Computed properties of Ca2N2F (C2/c)

Ca2N2F was derived from Ba2N2F (C2/c) by replacing Ba by Ca.

Structure relaxed by r2SCAN in a DFT program. Relaxed separately: the hybrid HSE06, PBEsol and the machine-learned potential PET-MAD-S 1.6.

Computing times, on virtual CPUs of a shared AMD EPYC server
Method | k-points | One run
r2SCAN | 8×8×5 | 71 s on 1 CPU
PBEsol | 8×8×5 | 54 s on 1 CPU
HSE06 | 8×8×5 | 87 s on 6 CPUs
PET-MAD-S 1.6 | n/a | under 1 s on 1 CPU
One run is the wall time to compute the 10-atom cell from scratch, at fixed geometry with those k-points, plus any analysis of its bands, orbitals and charges, which differs between methods.

HSE06 tends to make a metal's bands too wide and its moments too large, so a GGA is often nearer to measurement. The density of states is a broadened average over interpolated bands, and can be 20% or more from the value at the Fermi level itself.

Property | Method and value
Formation energy (eV/atom) | r2SCAN gives −1.763, HSE06 gives −1.537, PBEsol gives −1.686, PET-MAD-S 1.6 gives −1.759
Volume per atom (Å³) | r2SCAN gives 14.77, HSE06 gives 14.84, PBEsol gives 14.51, PET-MAD-S 1.6 gives 14.74
Bulk modulus (GPa) | PBEsol gives 72, PET-MAD-S 1.6 gives 67
Density of states at E_F (states/eV per atom) | r2SCAN gives 0.26, HSE06 gives 0.15, PBEsol gives 0.28
Shear modulus (GPa) | PBEsol gives 37, PET-MAD-S 1.6 gives 36
Debye temperature from elasticity (K) | PBEsol gives 485, PET-MAD-S 1.6 gives 482

It has no band gap in r2SCAN, and the states at the Fermi level are mainly N p. It has none in HSE06 either.

At 0 K, r2SCAN finds no imaginary vibration at the zone centre.

The crystal is monoclinic (C2/c). Its primitive cell in POSCAR format:
Ca2N2F
1.0
2.0344 6.2385 -0.2371
-2.0344 6.2385 -0.2371
0 -1.7207 5.8843
N F Ca
4 2 4
Direct
0.8449 0.5925 0.0162
0.1551 0.4075 0.9838
0.4075 0.1551 0.4838
0.5925 0.8449 0.5162
0.0673 0.9327 0.75
0.9327 0.0673 0.25
0.966 0.3134 0.6142
0.034 0.6866 0.3858
0.6866 0.034 0.8858
0.3134 0.966 0.1142